Relaxed structures: NaNO2

Films of NaNO2 with (100) faces were cut to different thicknesses. Each has the bulk's composition, and bare surfaces. The in-plane lattice was held at the bulk's, and all atoms relaxed.

The (100) surface of NaNO2 (Imm2), 3.5 Å film, relaxed in PBEsol (GPAW):
8
Lattice="5.4107 0 0 0 5.5196 0 0 0 14.7738" pbc="T T F"
N 2.705 0.138 6.425
O 1.646 4.98 6.412
O 3.765 4.98 6.412
Na 2.705 2.772 6.854
Na 0 0.012 7.919
N 0 2.898 8.348
O 1.06 2.22 8.362
O 4.351 2.22 8.362

The (100) surface of NaNO2 (Imm2), 5.3 Å film, relaxed in PBEsol (GPAW):
12
Lattice="5.4107 0 0 0 5.5196 0 0 0 16.5476" pbc="T T F"
N 2.705 0.148 6.487
O 1.642 4.995 6.486
O 3.769 4.995 6.486
Na 2.705 2.756 6.634
O 1.057 2.228 8.274
O 4.354 2.228 8.274
N 0 2.914 8.274
Na 0 5.451 8.274
Na 2.705 2.756 9.914
N 2.705 0.148 10.06
O 1.642 4.995 10.062
O 3.769 4.995 10.062

The (100) surface of NaNO2 (Imm2), 7.1 Å film, relaxed in PBEsol (GPAW):
16
Lattice="5.4107 0 0 0 5.5196 0 0 0 18.3214" pbc="T T F"
N 2.705 0.157 6.444
O 1.644 5.002 6.435
O 3.767 5.002 6.435
Na 2.705 2.774 6.732
Na 0 5.457 8.086
O 1.059 2.222 8.328
O 4.352 2.222 8.328
N 0 2.905 8.304
N 2.705 0.145 10.018
O 1.647 4.982 9.993
O 3.764 4.982 9.993
Na 2.705 2.697 10.236
Na 0 0.014 11.589
O 1.062 2.242 11.887
O 4.349 2.242 11.887
N 0 2.916 11.878

The (100) surface of NaNO2 (Imm2), 8.9 Å film, relaxed in PBEsol (GPAW):
20
Lattice="5.4107 0 0 0 5.5196 0 0 0 20.0953" pbc="T T F"
O 1.643 5.006 6.449
O 3.768 5.006 6.449
N 2.705 0.16 6.454
Na 2.705 2.772 6.666
Na 0 5.458 8.163
O 1.058 2.23 8.276
O 4.353 2.23 8.276
N 0 2.914 8.267
N 2.705 0.142 10.048
Na 2.705 2.692 10.048
O 1.644 4.983 10.048
O 3.767 4.983 10.048
O 1.058 2.23 11.819
O 4.353 2.23 11.819
N 0 2.914 11.828
Na 0 5.458 11.933
Na 2.705 2.772 13.43
N 2.705 0.16 13.641
O 1.643 5.006 13.647
O 3.768 5.006 13.647
